Relaxed structures from a DFT study of interstitial C in HfZrO4 (Cmmm)

They can include metastable forms and reference structures, such as a clean host or a free molecule. Learned potentials proposed many of the starting structures, and made any amorphous part.

A periodic cell (CHf12O48Zr12, charge +1, net moment 1 μB), relaxed in DD-RSH-CAM:
73
Lattice="6.855 -6.8707 0 -6.855 -6.8707 0 0 0 -9.7154" pbc="T T T"
O -1.353 -10.332 -9.653
O 1.278 -10.1 -9.71
Hf -0.028 -6.852 -9.702
O -4.932 -6.822 -9.706
O -2.134 -6.824 -9.698
O 2.037 -6.847 -9.677
O 4.663 -6.846 -9.668
Hf 3.37 -3.435 -9.654
Hf -3.522 -3.578 -9.591
O 1.276 -3.41 -9.646
C -5.045 -5.664 -8.935
O 0.522 -12.422 -8.427
Zr -0.023 -10.148 -8.08
O -3.414 -8.932 -8.064
O -0.041 -5.537 -8.051
Zr -0.144 -3.471 -8.05
O -0.088 -1.306 -8.076
O 3.348 -8.962 -8.049
O -0.046 -8.15 -8.045
Zr 3.338 -6.876 -8.039
Zr -3.314 -6.767 -7.992
O 3.384 -4.751 -8.047
O -2.915 -4.643 -7.887
Hf -3.462 -10.254 -6.455
O -1.32 -10.343 -6.478
O 1.338 -10.318 -6.482
O 4.78 -6.828 -6.483
O 1.308 -3.419 -6.463
Hf 3.465 -10.231 -6.375
O -4.76 -6.872 -6.431
O -2.087 -6.859 -6.366
O 2.086 -6.859 -6.409
Hf 0.004 -6.831 -6.405
Hf 0.026 -0.132 -6.388
O -1.293 -3.259 -6.335
O -0.009 -12.425 -4.878
Zr 0.016 -10.316 -4.844
O -3.448 -8.958 -4.81
O 3.436 -8.925 -4.757
O -0.002 -8.204 -4.836
Zr -3.476 -6.837 -4.816
Zr 3.474 -6.824 -4.817
O -0.004 -5.537 -4.807
O -3.445 -4.733 -4.798
O 3.413 -4.738 -4.826
Zr 0.045 -3.452 -4.797
O 0.037 -1.304 -4.806
Hf -0.009 -13.656 -3.213
O -1.335 -10.31 -3.227
O 1.305 -10.325 -3.194
O -2.11 -6.866 -3.207
Hf -0.002 -6.906 -3.212
O 2.078 -6.864 -3.222
O -4.774 -6.837 -3.185
O 4.741 -6.836 -3.181
O -1.331 -3.452 -3.201
O 1.337 -3.434 -3.178
Hf 3.425 -3.435 -3.197
Hf 3.43 -10.275 -3.147
O -0.036 -1.352 -1.679
O -0.062 -12.436 -1.561
Zr -0.043 -10.317 -1.587
O -3.455 -8.957 -1.561
O -0.069 -8.187 -1.591
Zr -3.372 -6.889 -1.646
Zr 3.333 -6.896 -1.597
O -0.015 -5.558 -1.597
O -3.451 -4.785 -1.572
O 3.394 -4.755 -1.571
Zr -0.017 -3.481 -1.581
O 3.409 -8.984 -1.532
Hf 6.613 -7.081 -0.082
O -1.359 -3.37 -0.008

A periodic cell (CHf12O48Zr12), relaxed in DD-RSH-CAM:
73
Lattice="6.855 -6.8707 0 -6.855 -6.8707 0 0 0 -9.7154" pbc="T T T"
O -1.327 -10.292 -9.697
O 1.322 -10.263 -9.683
Hf 3.426 -10.234 -9.693
O -4.768 -6.952 -9.685
O -2.088 -6.952 -9.685
Hf 0.015 -6.866 -9.698
Hf 6.839 -6.866 -9.697
Hf 3.427 -3.491 -9.696
O -1.324 -3.392 -9.685
O 1.325 -3.421 -9.694
O -3.429 -4.823 -8.156
O 0.024 -12.397 -8.097
Zr -0.002 -10.289 -8.077
O -3.429 -8.993 -8.078
O 3.428 -8.999 -8.065
O 0.02 -8.185 -8.063
Zr -3.428 -6.937 -8.09
Zr 3.425 -6.881 -8.102
O -0.031 -5.525 -8.098
O 3.43 -4.751 -8.076
Zr -0.003 -3.418 -8.076
O -0.021 -1.315 -8.062
Hf -3.429 -3.652 -6.577
Hf -0.012 -13.708 -6.464
Hf -3.429 -10.282 -6.47
O 1.344 -10.338 -6.458
O -4.752 -6.874 -6.457
O -2.105 -6.873 -6.457
Hf 0.011 -6.836 -6.465
O 2.068 -6.709 -6.517
O 4.783 -6.721 -6.51
O -1.35 -3.459 -6.454
O -1.326 -10.271 -6.447
O 1.323 -3.401 -6.447
O 3.396 -8.708 -5.469
O 0.027 -12.38 -4.853
Zr 3.426 -6.694 -4.884
O -0.027 -5.51 -4.852
O -3.428 -4.779 -4.871
Zr 0.003 -10.284 -4.835
O -3.429 -8.962 -4.819
O 0.06 -8.171 -4.829
Zr -3.429 -6.934 -4.839
O 3.427 -4.655 -4.835
Zr -0.003 -3.413 -4.832
O -0.063 -1.3 -4.825
C 3.437 -8.752 -4.209
Hf -0.01 -13.676 -3.213
O 1.359 -10.373 -3.217
O -1.319 -10.281 -3.215
O -4.741 -6.804 -3.206
O -2.115 -6.806 -3.207
Hf 0.008 -6.808 -3.215
O 2.048 -6.655 -3.195
O 4.808 -6.637 -3.188
O -1.356 -3.507 -3.214
Hf 3.428 -3.463 -3.181
O 1.32 -3.41 -3.215
Hf -3.426 -3.809 -3.107
Zr 3.429 -6.955 -1.679
O 0.046 -12.386 -1.565
Zr 0.009 -10.282 -1.591
O -3.428 -9.002 -1.594
O 3.426 -9.03 -1.578
O 0.022 -8.178 -1.626
Zr -3.428 -6.957 -1.563
O -0.043 -5.516 -1.567
O 3.423 -4.763 -1.58
Zr -0.007 -3.412 -1.59
O -0.024 -1.307 -1.626
O -3.426 -4.859 -1.404
O 2.106 -6.87 -0.006
O 4.748 -6.87 -0.007

A periodic cell (CHf12O48Zr12, charge -1, net moment 1 μB), relaxed in DD-RSH-CAM:
73
Lattice="6.855 -6.8707 0 -6.855 -6.8707 0 0 0 -9.7154" pbc="T T T"
O 1.282 -10.38 -9.678
O 2.077 -6.871 -9.682
O -4.751 -6.845 -9.702
O 1.3 -3.467 -9.682
O -0.057 -12.435 -8.097
Zr -0.071 -10.336 -8.097
O -3.442 -8.986 -8.098
O 3.426 -9.01 -8.098
O -0.043 -8.219 -8.098
Zr -3.418 -6.907 -8.097
Zr 3.449 -6.911 -8.097
O -0.053 -5.558 -8.098
O -3.433 -4.809 -8.098
O 3.454 -4.781 -8.097
Zr -0.057 -3.444 -8.098
O -0.022 -1.342 -8.097
O 1.282 -10.38 -6.519
O -1.36 -10.32 -6.452
O -2.106 -6.874 -6.465
Hf -0.012 -6.885 -6.48
O 2.077 -6.872 -6.515
O -4.751 -6.846 -6.494
Hf -3.471 -3.501 -6.481
O 1.3 -3.467 -6.514
Hf 3.397 -3.451 -6.472
O -1.361 -3.445 -6.456
Hf 0 -0.012 -6.473
O 4.745 -6.892 -6.444
O 3.193 -9.006 -4.996
O 0.032 -12.435 -4.869
Zr 0.019 -10.333 -4.858
O -3.443 -8.978 -4.861
O -0.002 -8.214 -4.866
Zr 3.354 -6.888 -4.861
O -0.004 -5.561 -4.865
O 3.322 -4.744 -4.886
Zr 0.012 -3.441 -4.867
O 0.121 -1.36 -4.926
Zr -3.453 -6.835 -4.849
O -3.433 -4.741 -4.815
O -1.333 -10.326 -3.241
O 1.324 -10.281 -3.24
Hf 3.458 -10.077 -3.242
C 4.794 -7.707 -3.242
O -4.749 -6.918 -3.24
O -2.108 -6.886 -3.24
Hf -0.039 -6.884 -3.241
O 2.045 -6.852 -3.239
O 4.755 -6.287 -3.243
O -1.329 -3.466 -3.24
O 1.315 -3.443 -3.24
Hf 3.425 -3.434 -3.241
Hf 0.003 -0.042 -3.24
O -3.434 -4.741 -1.666
O 0.031 -12.436 -1.611
Zr 0.017 -10.332 -1.623
O -3.443 -8.979 -1.619
O -0.003 -8.213 -1.614
Zr 3.356 -6.887 -1.617
Zr -3.452 -6.835 -1.632
O -0.005 -5.562 -1.616
O 3.323 -4.744 -1.595
Zr 0.011 -3.441 -1.614
O 0.122 -1.359 -1.553
O 3.198 -9.005 -1.485
O -1.36 -10.321 -0.028
O -2.106 -6.874 -0.015
Hf -0.013 -6.885 0.001
O 4.745 -6.892 -0.037
Hf -3.471 -3.5 0
Hf 3.397 -3.451 -0.008
O -1.361 -3.446 -0.024
Hf 0 -0.012 -0.004

A periodic cell (CHf12O48Zr12, charge -2), relaxed in DD-RSH-CAM:
73
Lattice="6.855 -6.8707 0 -6.855 -6.8707 0 0 0 -9.7154" pbc="T T T"
O 1.277 -10.383 -9.683
O 2.073 -6.897 -9.674
O -4.749 -6.846 -9.7
O 1.291 -3.464 -9.68
O -0.029 -12.433 -8.097
Zr -0.072 -10.338 -8.098
O -3.452 -8.978 -8.098
O 3.412 -9.024 -8.098
O -0.04 -8.225 -8.098
Zr -3.395 -6.903 -8.098
Zr 3.406 -6.91 -8.099
O -0.049 -5.56 -8.098
O -3.436 -4.812 -8.097
O 3.433 -4.771 -8.098
Zr -0.063 -3.454 -8.098
O -0.001 -1.353 -8.098
O 1.277 -10.384 -6.513
O -1.361 -10.321 -6.457
O -2.1 -6.881 -6.463
Hf 0.013 -6.891 -6.475
O 2.073 -6.897 -6.524
O 4.769 -6.901 -6.481
O -4.749 -6.846 -6.495
Hf -3.474 -3.502 -6.474
O 1.292 -3.464 -6.517
O -1.362 -3.438 -6.454
Hf 3.394 -3.443 -6.469
Hf 0.005 -0.021 -6.477
O 3.191 -9.032 -4.984
O -0.003 -12.436 -4.873
Zr 0.011 -10.331 -4.856
O -3.447 -8.976 -4.853
O -0.008 -8.22 -4.862
O -0.009 -5.557 -4.867
O 3.318 -4.72 -4.905
Zr 0.012 -3.435 -4.865
O 0.153 -1.367 -4.924
Zr 3.471 -6.899 -4.818
Zr -3.46 -6.847 -4.837
O -3.431 -4.751 -4.814
O -1.337 -10.312 -3.24
O 1.314 -10.304 -3.24
Hf 3.449 -10.078 -3.24
C 4.757 -7.653 -3.243
O -4.762 -6.898 -3.24
O -2.104 -6.882 -3.24
Hf 0.002 -6.877 -3.24
O 2.05 -6.853 -3.24
Hf 6.77 -6.907 -3.24
O 4.68 -6.148 -3.239
O 1.31 -3.461 -3.24
Hf 3.42 -3.476 -3.24
O -1.337 -3.435 -3.241
Zr 3.473 -6.901 -1.664
O -3.43 -4.752 -1.666
O -0.003 -12.436 -1.607
Zr 0.011 -10.331 -1.625
O -3.447 -8.977 -1.628
O -0.009 -8.22 -1.618
Zr -3.459 -6.847 -1.643
O -0.011 -5.557 -1.614
O 3.319 -4.721 -1.575
Zr 0.011 -3.435 -1.616
O 0.15 -1.367 -1.556
O 3.192 -9.034 -1.496
O -1.361 -10.321 -0.023
O -2.1 -6.881 -0.016
Hf 0.013 -6.892 -0.005
O 4.769 -6.902 -0.001
Hf -3.474 -3.504 -0.006
O -1.363 -3.438 -0.026
Hf 3.393 -3.445 -0.011
Hf 0.006 -0.02 -0.003

A periodic cell (CHf12O48Zr12), relaxed in r2SCAN:
73
Lattice="6.855 -6.8707 0 -6.855 -6.8707 0 0 0 -9.7154" pbc="T T T"
O -1.344 -10.291 -9.695
O 1.339 -10.257 -9.683
Hf 3.426 -10.237 -9.688
O -4.782 -6.96 -9.686
O -2.074 -6.959 -9.686
Hf 0.012 -6.864 -9.699
Hf 6.841 -6.864 -9.698
Hf 3.427 -3.507 -9.696
O -1.34 -3.386 -9.684
O 1.342 -3.42 -9.691
O -3.43 -4.828 -8.166
O 0.03 -12.398 -8.098
Zr -0.002 -10.286 -8.076
O -3.429 -9.006 -8.083
O 3.429 -9.007 -8.062
O 0.023 -8.178 -8.061
Zr -3.428 -6.943 -8.085
Zr 3.425 -6.89 -8.104
O -0.037 -5.525 -8.1
O 3.43 -4.754 -8.069
Zr -0.003 -3.414 -8.074
O -0.023 -1.307 -8.061
Hf -3.429 -3.661 -6.582
Hf -0.012 -13.705 -6.463
Hf -3.429 -10.284 -6.468
O 1.362 -10.336 -6.456
O -4.771 -6.869 -6.458
O -2.086 -6.868 -6.458
Hf 0.01 -6.832 -6.466
O 2.053 -6.706 -6.515
O 4.799 -6.72 -6.509
O -1.369 -3.455 -6.451
O -1.343 -10.27 -6.446
O 1.341 -3.4 -6.446
O 3.396 -8.729 -5.467
O 0.033 -12.38 -4.855
Zr 3.427 -6.697 -4.886
O -0.034 -5.509 -4.854
O -3.428 -4.774 -4.871
Zr 0.004 -10.278 -4.834
O -3.428 -8.968 -4.818
O 0.064 -8.161 -4.829
Zr -3.429 -6.933 -4.841
O 3.428 -4.65 -4.832
Zr -0.004 -3.406 -4.833
O -0.067 -1.29 -4.824
C 3.437 -8.772 -4.202
Hf -0.008 -13.672 -3.215
O 1.375 -10.369 -3.215
O -1.336 -10.278 -3.215
O -4.758 -6.801 -3.21
O -2.098 -6.803 -3.211
Hf 0.005 -6.804 -3.217
O 2.034 -6.644 -3.201
O 4.822 -6.626 -3.194
O -1.372 -3.504 -3.212
Hf 3.428 -3.463 -3.178
O 1.337 -3.407 -3.216
Hf -3.426 -3.81 -3.106
Zr 3.43 -6.965 -1.68
O 0.05 -12.388 -1.564
Zr 0.007 -10.28 -1.589
O -3.427 -9.013 -1.587
O 3.426 -9.043 -1.582
O 0.024 -8.17 -1.63
Zr -3.429 -6.957 -1.572
O -0.046 -5.518 -1.566
O 3.422 -4.771 -1.584
Zr -0.005 -3.409 -1.588
O -0.026 -1.3 -1.63
O -3.426 -4.856 -1.392
O 2.087 -6.872 -0.009
O 4.767 -6.871 -0.009

A periodic cell (CHf12O48Zr12, charge +1, net moment 1 μB), relaxed in DD-RSH-CAM:
73
Lattice="6.855 -6.8707 0 -6.855 -6.8707 0 0 0 -9.7154" pbc="T T T"
O 0.017 -8.168 -8.156
Zr -3.472 -6.887 -8.157
O -0.008 -5.49 -8.197
O 0.021 -12.393 -8.144
Zr 0.049 -10.272 -8.138
O -3.423 -8.973 -8.147
O 3.436 -8.99 -8.076
Zr 3.411 -6.881 -8.11
O 3.43 -4.769 -8.118
O -3.465 -4.74 -8.148
Zr -0.047 -3.389 -8.137
O 0.014 -1.302 -8.128
O -1.341 -10.295 -6.588
Hf -0.038 -6.795 -6.579
O -2.134 -6.694 -6.618
Hf -3.454 -3.568 -6.566
Hf 0.034 -13.69 -6.499
Hf -3.432 -10.266 -6.549
O 1.333 -10.308 -6.523
O -4.735 -6.854 -6.491
O 2.089 -6.882 -6.472
O 4.748 -6.907 -6.476
O -1.353 -3.393 -6.471
O 1.341 -3.424 -6.544
O -0.513 -8.078 -5.066
Zr -0.114 -10.202 -4.962
O -0.013 -12.367 -4.89
O -3.386 -8.972 -4.903
Zr -3.284 -6.906 -4.904
Zr 3.45 -6.713 -4.874
O 0.079 -5.527 -4.905
O -3.34 -4.741 -4.878
O 3.473 -4.714 -4.909
Zr 0.089 -3.441 -4.915
O 0.043 -1.315 -4.907
O 2.905 -8.986 -4.527
C 1.617 -9.1 -4.019
Hf 0.094 -7.014 -3.363
Hf -3.4 -10.288 -3.252
O -1.294 -10.259 -3.256
Hf -6.797 -6.871 -3.3
O 4.781 -6.897 -3.301
O -4.703 -6.846 -3.308
O -1.235 -3.41 -3.286
O 1.39 -3.411 -3.277
O 1.505 -10.257 -3.248
O -2.068 -6.805 -3.23
O 2.149 -6.665 -3.244
Hf -3.186 -3.646 -3.157
O 0.027 -12.392 -1.677
O 3.489 -9.001 -1.678
O 0.024 -8.22 -1.667
Zr -3.41 -6.917 -1.657
Zr 3.47 -6.882 -1.652
O 0.019 -5.548 -1.706
O 0.033 -1.32 -1.668
Zr -0.056 -10.324 -1.592
O -3.412 -8.993 -1.642
O -3.391 -4.787 -1.56
O 3.496 -4.751 -1.648
Zr 0.095 -3.46 -1.641
O 1.346 -10.272 -0.053
O -4.764 -6.869 -0.06
Hf -0.003 -6.839 -0.091
O -1.313 -3.4 -0.057
O -1.318 -10.302 -0.032
Hf 3.436 -10.22 -0.026
Hf -6.852 -6.871 -0.042
O -2.096 -6.888 -0.038
O 2.123 -6.89 -0.044
O 4.763 -6.875 -0.012
Hf 3.429 -3.471 -0.027
O 1.349 -3.429 -0.017

A periodic cell (CHf12O48Zr12, charge +1, atomic moments summing to 0.7 μB), relaxed in r2SCAN:
73
Lattice="6.855 -6.8707 0 -6.855 -6.8707 0 0 0 -9.7154" pbc="T T T"
O -1.395 -10.394 -9.688
Hf 6.622 -6.652 -9.627
O -3.459 -4.778 -8.159
O 3.401 -4.75 -8.185
O -0.053 -1.3 -8.165
Zr -0.017 -10.255 -8.14
O -3.455 -8.96 -8.15
O 3.385 -8.987 -8.145
O -0.009 -8.177 -8.118
Zr -3.36 -6.85 -8.067
Zr 3.337 -6.84 -8.117
O -0.074 -5.55 -8.123
Zr -0.046 -3.419 -8.125
O -0.022 -12.392 -8.026
Hf 3.431 -3.462 -6.573
O -1.347 -10.288 -6.512
O 1.351 -10.314 -6.543
Hf 3.423 -10.306 -6.522
O -4.786 -6.914 -6.537
O -2.086 -6.873 -6.494
O 2.068 -6.88 -6.485
O 4.762 -6.91 -6.535
Hf 0.002 -6.833 -6.507
O -1.356 -3.426 -6.482
O 1.322 -3.406 -6.522
Hf -0.004 -0.092 -6.504
O 3.422 -4.811 -4.964
O 0.057 -12.441 -4.925
Zr 0.053 -10.287 -4.916
O -3.445 -9.014 -4.913
O 3.395 -9.012 -4.888
O -0.002 -8.194 -4.905
Zr -3.482 -6.908 -4.896
Zr 3.481 -6.918 -4.891
O 0.005 -5.539 -4.88
O -3.464 -4.78 -4.906
Zr 0.022 -3.426 -4.872
O -0.006 -1.312 -4.833
O -1.32 -10.535 -3.404
O -2.063 -6.872 -3.361
Hf 0.028 -13.6 -3.337
O -4.773 -6.876 -3.265
Hf 0.01 -6.901 -3.303
O 2.074 -6.877 -3.31
Hf -3.475 -3.492 -3.258
Hf 3.456 -3.515 -3.345
O 1.309 -10.322 -3.233
O 4.806 -6.923 -3.227
O -1.349 -3.388 -3.247
O 1.353 -3.409 -3.227
O -2.868 -9.106 -1.831
Zr -0.198 -10.264 -1.67
O 3.374 -8.996 -1.671
O -0.038 -8.194 -1.661
Zr -3.293 -6.975 -1.727
Zr 3.344 -6.865 -1.675
O -0.05 -5.59 -1.666
O 3.343 -4.772 -1.666
O -0.08 -12.442 -1.636
O -3.408 -4.811 -1.645
Zr -0.044 -3.577 -1.643
O 0.518 -1.329 -1.294
C -5.032 -8.101 -0.78
O 1.274 -10.336 -0.089
Hf 3.355 -10.299 -0.062
Hf -3.531 -10.162 -0.129
O -1.379 -3.394 -0.06
O -4.924 -6.926 -0.001
O -2.105 -6.921 -0.016
Hf -0.02 -6.88 -0.009
O 2.029 -6.894 -0.039
O 4.685 -6.906 -0.049
O 1.285 -3.65 -0.008
